Relaxed structures: SrCa3S4

In SrCa3S4, every Ca atom was replaced by Mg or Ba. Each began in the structure of SrCa3S4, and the atoms and the lattice relaxed within its symmetry.

SrCa3S4 (P4/mmm), relaxed in PBEsol (VASP):
{"group": "P4/mmm", "cell": {"a": 4.059, "c": 11.446}, "sites": [["Ca", "1b", 0, 0, 0.5], ["Ca", "2h", 0.5, 0.5, 0.2543], ["S", "1c", 0.5, 0.5, 0], ["S", "1d", 0.5, 0.5, 0.5], ["S", "2g", 0, 0, 0.2565], ["Sr", "1a", 0, 0, 0]]}

SrMg3S4 (P4/mmm), unstable to distortion according to a learned potential, relaxed in r2SCAN (VASP):
{"group": "P4/mmm", "cell": {"a": 3.915, "c": 10.718}, "sites": [["Mg", "1b", 0, 0, 0.5], ["Mg", "2h", 0.5, 0.5, 0.2639], ["S", "1c", 0.5, 0.5, 0], ["S", "1d", 0.5, 0.5, 0.5], ["S", "2g", 0, 0, 0.2686], ["Sr", "1a", 0, 0, 0]]}

SrMg3S4 (P4/mmm), unstable to distortion according to a learned potential, relaxed in PBEsol (VASP):
{"group": "P4/mmm", "cell": {"a": 3.886, "c": 10.667}, "sites": [["Mg", "1b", 0, 0, 0.5], ["Mg", "2h", 0.5, 0.5, 0.2622], ["S", "1c", 0.5, 0.5, 0], ["S", "1d", 0.5, 0.5, 0.5], ["S", "2g", 0, 0, 0.2675], ["Sr", "1a", 0, 0, 0]]}

SrBa3S4 (P4/mmm), relaxed in PBEsol (VASP):
{"group": "P4/mmm", "cell": {"a": 4.425, "c": 12.492}, "sites": [["Ba", "1b", 0, 0, 0.5], ["Ba", "2h", 0.5, 0.5, 0.2461], ["S", "1c", 0.5, 0.5, 0], ["S", "1d", 0.5, 0.5, 0.5], ["S", "2g", 0, 0, 0.243], ["Sr", "1a", 0, 0, 0]]}
